Relaxed structures: MgZn2InGaO6

Biaxial strain was applied to MgZn2InGaO6 in the (001) plane. Positive strain is tensile. Indices refer to the conventional cell of the ordered crystal (Pm). On the hexagonal axes of the simpler crystal in which Ga and In aren't told apart, (001) is of the type {0001}. The atoms and the rest of the lattice relaxed, so that the only stress is the imposed one.

MgZn2InGaO6 (Pm), relaxed in r2SCAN (VASP):
{"group": "Pm", "cell": {"a": 5.739, "b": 3.306, "c": 13.909, "beta": 97.66}, "sites": [["Ga", "1a", 0.0006, 0, 0.0008], ["Ga", "1b", 0.6383, 0.5, 0.412], ["In", "1a", 0.132, 0, 0.4105], ["In", "1b", 0.4995, 0.5, 0.9987], ["Mg", "1a", 0.8644, 0, 0.6001], ["Mg", "1b", 0.3725, 0.5, 0.6004], ["O", "1a", 0.086, 0, 0.2569], ["O", "1a", 0.1873, 0, 0.5672], ["O", "1a", 0.287, 0, 0.9293], ["O", "1a", 0.7102, 0, 0.0731], ["O", "1a", 0.7802, 0, 0.4137], ["O", "1a", 0.9101, 0, 0.7425], ["O", "1b", 0.1765, 0.5, 0.0731], ["O", "1b", 0.3283, 0.5, 0.4206], ["O", "1b", 0.4166, 0.5, 0.7452], ["O", "1b", 0.5896, 0.5, 0.2642], ["O", "1b", 0.6925, 0.5, 0.5593], ["O", "1b", 0.8291, 0.5, 0.931], ["Zn", "1a", 0.2551, 0, 0.7847], ["Zn", "1a", 0.737, 0, 0.2149], ["Zn", "1b", 0.242, 0.5, 0.2131], ["Zn", "1b", 0.7651, 0.5, 0.7882]]}

MgZn2InGaO6 (Pm), +0.5% biaxial strain in the (001) plane, relaxed in r2SCAN (VASP):
{"group": "Pm", "cell": {"a": 5.768, "b": 3.323, "c": 13.853, "beta": 97.73}, "sites": [["Ga", "1a", 0.0007, 0, 0.0006], ["Ga", "1b", 0.6384, 0.5, 0.4121], ["In", "1a", 0.1324, 0, 0.4106], ["In", "1b", 0.4996, 0.5, 0.9986], ["Mg", "1a", 0.8638, 0, 0.5996], ["Mg", "1b", 0.3722, 0.5, 0.6002], ["O", "1a", 0.0861, 0, 0.2567], ["O", "1a", 0.1873, 0, 0.5677], ["O", "1a", 0.2872, 0, 0.9295], ["O", "1a", 0.7101, 0, 0.0728], ["O", "1a", 0.7809, 0, 0.4144], ["O", "1a", 0.9096, 0, 0.7426], ["O", "1b", 0.1769, 0.5, 0.073], ["O", "1b", 0.3283, 0.5, 0.4205], ["O", "1b", 0.4162, 0.5, 0.7455], ["O", "1b", 0.5901, 0.5, 0.2642], ["O", "1b", 0.6922, 0.5, 0.5596], ["O", "1b", 0.8292, 0.5, 0.931], ["Zn", "1a", 0.2542, 0, 0.7842], ["Zn", "1a", 0.7374, 0, 0.2152], ["Zn", "1b", 0.2424, 0.5, 0.2134], ["Zn", "1b", 0.7645, 0.5, 0.7877]]}

MgZn2InGaO6 (Pm), +0.5% biaxial strain in the (001) plane, relaxed in PBEsol (VASP):
{"group": "Pm", "cell": {"a": 5.77, "b": 3.325, "c": 13.841, "beta": 97.72}, "sites": [["Ga", "1a", 0, 0, 0.0005], ["Ga", "1b", 0.6381, 0.5, 0.4119], ["In", "1a", 0.1321, 0, 0.4103], ["In", "1b", 0.4991, 0.5, 0.9988], ["Mg", "1a", 0.8641, 0, 0.5997], ["Mg", "1b", 0.3721, 0.5, 0.5998], ["O", "1a", 0.0861, 0, 0.2563], ["O", "1a", 0.187, 0, 0.5675], ["O", "1a", 0.2872, 0, 0.9296], ["O", "1a", 0.7091, 0, 0.0729], ["O", "1a", 0.7802, 0, 0.4139], ["O", "1a", 0.9113, 0, 0.7435], ["O", "1b", 0.1759, 0.5, 0.0727], ["O", "1b", 0.3286, 0.5, 0.4216], ["O", "1b", 0.4174, 0.5, 0.7459], ["O", "1b", 0.5892, 0.5, 0.2637], ["O", "1b", 0.6927, 0.5, 0.5596], ["O", "1b", 0.8282, 0.5, 0.9311], ["Zn", "1a", 0.2563, 0, 0.7845], ["Zn", "1a", 0.7372, 0, 0.2152], ["Zn", "1b", 0.2423, 0.5, 0.213], ["Zn", "1b", 0.7656, 0.5, 0.7877]]}

MgZn2InGaO6 (Pm), +1% biaxial strain in the (001) plane, relaxed in r2SCAN (VASP):
{"group": "Pm", "cell": {"a": 5.796, "b": 3.339, "c": 13.797, "beta": 97.79}, "sites": [["Ga", "1a", 0.0007, 0, 0.0003], ["Ga", "1b", 0.6386, 0.5, 0.4123], ["In", "1a", 0.133, 0, 0.4107], ["In", "1b", 0.4995, 0.5, 0.9983], ["Mg", "1a", 0.8635, 0, 0.5991], ["Mg", "1b", 0.372, 0.5, 0.6], ["O", "1a", 0.0864, 0, 0.2564], ["O", "1a", 0.1874, 0, 0.5681], ["O", "1a", 0.2872, 0, 0.9297], ["O", "1a", 0.7098, 0, 0.0725], ["O", "1a", 0.7816, 0, 0.415], ["O", "1a", 0.9091, 0, 0.7427], ["O", "1b", 0.1771, 0.5, 0.0728], ["O", "1b", 0.3286, 0.5, 0.4207], ["O", "1b", 0.4157, 0.5, 0.7459], ["O", "1b", 0.5906, 0.5, 0.2642], ["O", "1b", 0.6921, 0.5, 0.56], ["O", "1b", 0.8292, 0.5, 0.931], ["Zn", "1a", 0.2532, 0, 0.7838], ["Zn", "1a", 0.7379, 0, 0.2154], ["Zn", "1b", 0.2429, 0.5, 0.2137], ["Zn", "1b", 0.7637, 0.5, 0.7871]]}

MgZn2InGaO6 (Pm), +1% biaxial strain in the (001) plane, relaxed in PBEsol (VASP):
{"group": "Pm", "cell": {"a": 5.799, "b": 3.342, "c": 13.785, "beta": 97.8}, "sites": [["Ga", "1a", 0, 0, 0.0003], ["Ga", "1b", 0.638, 0.5, 0.412], ["In", "1a", 0.1324, 0, 0.4104], ["In", "1b", 0.499, 0.5, 0.9985], ["Mg", "1a", 0.8637, 0, 0.5991], ["Mg", "1b", 0.372, 0.5, 0.5997], ["O", "1a", 0.0859, 0, 0.256], ["O", "1a", 0.1872, 0, 0.5679], ["O", "1a", 0.2872, 0, 0.9298], ["O", "1a", 0.7088, 0, 0.0726], ["O", "1a", 0.7808, 0, 0.4146], ["O", "1a", 0.9112, 0, 0.7435], ["O", "1b", 0.1762, 0.5, 0.0725], ["O", "1b", 0.3286, 0.5, 0.4215], ["O", "1b", 0.4173, 0.5, 0.7463], ["O", "1b", 0.5895, 0.5, 0.2637], ["O", "1b", 0.6925, 0.5, 0.5599], ["O", "1b", 0.8283, 0.5, 0.9312], ["Zn", "1a", 0.2558, 0, 0.7841], ["Zn", "1a", 0.7374, 0, 0.2154], ["Zn", "1b", 0.2425, 0.5, 0.2133], ["Zn", "1b", 0.7656, 0.5, 0.7872]]}

MgZn2InGaO6 (Pm), +1.5% biaxial strain in the (001) plane, relaxed in r2SCAN (VASP):
{"group": "Pm", "cell": {"a": 5.825, "b": 3.356, "c": 13.74, "beta": 97.87}, "sites": [["Ga", "1a", 0.0006, 0, 0], ["Ga", "1b", 0.6388, 0.5, 0.4126], ["In", "1a", 0.1335, 0, 0.4109], ["In", "1b", 0.4995, 0.5, 0.998], ["Mg", "1a", 0.863, 0, 0.5984], ["Mg", "1b", 0.3717, 0.5, 0.5999], ["O", "1a", 0.0864, 0, 0.2562], ["O", "1a", 0.1876, 0, 0.5686], ["O", "1a", 0.2871, 0, 0.9299], ["O", "1a", 0.7095, 0, 0.0722], ["O", "1a", 0.7824, 0, 0.4159], ["O", "1a", 0.9091, 0, 0.7426], ["O", "1b", 0.1773, 0.5, 0.0727], ["O", "1b", 0.3287, 0.5, 0.4207], ["O", "1b", 0.4154, 0.5, 0.7462], ["O", "1b", 0.5912, 0.5, 0.2644], ["O", "1b", 0.6917, 0.5, 0.5605], ["O", "1b", 0.829, 0.5, 0.9308], ["Zn", "1a", 0.2526, 0, 0.7835], ["Zn", "1a", 0.7382, 0, 0.2156], ["Zn", "1b", 0.2432, 0.5, 0.214], ["Zn", "1b", 0.7636, 0.5, 0.7862]]}

MgZn2InGaO6 (Pm), +1.5% biaxial strain in the (001) plane, relaxed in PBEsol (VASP):
{"group": "Pm", "cell": {"a": 5.827, "b": 3.358, "c": 13.729, "beta": 97.89}, "sites": [["Ga", "1a", 0.0001, 0, 0.0002], ["Ga", "1b", 0.6378, 0.5, 0.412], ["In", "1a", 0.1326, 0, 0.4106], ["In", "1b", 0.4991, 0.5, 0.9982], ["Mg", "1a", 0.8632, 0, 0.5985], ["Mg", "1b", 0.3718, 0.5, 0.5995], ["O", "1a", 0.0859, 0, 0.2558], ["O", "1a", 0.1874, 0, 0.5684], ["O", "1a", 0.2873, 0, 0.93], ["O", "1a", 0.7086, 0, 0.0723], ["O", "1a", 0.7813, 0, 0.4152], ["O", "1a", 0.9111, 0, 0.7436], ["O", "1b", 0.1766, 0.5, 0.0724], ["O", "1b", 0.3284, 0.5, 0.4215], ["O", "1b", 0.4173, 0.5, 0.7467], ["O", "1b", 0.5898, 0.5, 0.2637], ["O", "1b", 0.6921, 0.5, 0.5602], ["O", "1b", 0.8284, 0.5, 0.9312], ["Zn", "1a", 0.2553, 0, 0.7836], ["Zn", "1a", 0.7376, 0, 0.2156], ["Zn", "1b", 0.2427, 0.5, 0.2136], ["Zn", "1b", 0.7656, 0.5, 0.7867]]}

MgZn2InGaO6 (Pm), +1.5% biaxial strain in the (001) plane, other dimensions held, relaxed in r2SCAN (VASP):
{"group": "Pm", "cell": {"a": 5.825, "b": 3.356, "c": 13.913, "beta": 97.77}, "sites": [["Ga", "1a", 0.0008, 0, 0.0007], ["Ga", "1b", 0.6385, 0.5, 0.412], ["In", "1a", 0.1333, 0, 0.4106], ["In", "1b", 0.4997, 0.5, 0.9989], ["Mg", "1a", 0.8634, 0, 0.599], ["Mg", "1b", 0.3717, 0.5, 0.6], ["O", "1a", 0.0864, 0, 0.2568], ["O", "1a", 0.1872, 0, 0.5673], ["O", "1a", 0.2875, 0, 0.9302], ["O", "1a", 0.7099, 0, 0.0727], ["O", "1a", 0.7818, 0, 0.4146], ["O", "1a", 0.9093, 0, 0.7425], ["O", "1b", 0.1774, 0.5, 0.073], ["O", "1b", 0.3283, 0.5, 0.4196], ["O", "1b", 0.4154, 0.5, 0.7457], ["O", "1b", 0.5907, 0.5, 0.2642], ["O", "1b", 0.6915, 0.5, 0.5594], ["O", "1b", 0.8288, 0.5, 0.9313], ["Zn", "1a", 0.2535, 0, 0.7845], ["Zn", "1a", 0.7383, 0, 0.2155], ["Zn", "1b", 0.2423, 0.5, 0.2136], ["Zn", "1b", 0.764, 0.5, 0.7877]]}

MgZn2InGaO6 (Pm), +1.5% biaxial strain in the (001) plane, other dimensions held, relaxed in PBEsol (VASP):
{"group": "Pm", "cell": {"a": 5.827, "b": 3.358, "c": 13.9, "beta": 97.74}, "sites": [["Ga", "1a", 0.0004, 0, 0.0007], ["Ga", "1b", 0.6377, 0.5, 0.4118], ["In", "1a", 0.1325, 0, 0.4103], ["In", "1b", 0.4995, 0.5, 0.9991], ["Mg", "1a", 0.8634, 0, 0.599], ["Mg", "1b", 0.3714, 0.5, 0.5996], ["O", "1a", 0.0861, 0, 0.2564], ["O", "1a", 0.1867, 0, 0.5671], ["O", "1a", 0.2879, 0, 0.9303], ["O", "1a", 0.7091, 0, 0.0728], ["O", "1a", 0.7807, 0, 0.4142], ["O", "1a", 0.9113, 0, 0.7433], ["O", "1b", 0.1767, 0.5, 0.0728], ["O", "1b", 0.3281, 0.5, 0.4206], ["O", "1b", 0.417, 0.5, 0.7461], ["O", "1b", 0.5896, 0.5, 0.2637], ["O", "1b", 0.6917, 0.5, 0.5593], ["O", "1b", 0.8282, 0.5, 0.9314], ["Zn", "1a", 0.2559, 0, 0.7849], ["Zn", "1a", 0.7378, 0, 0.2155], ["Zn", "1b", 0.2423, 0.5, 0.2133], ["Zn", "1b", 0.7658, 0.5, 0.7877]]}
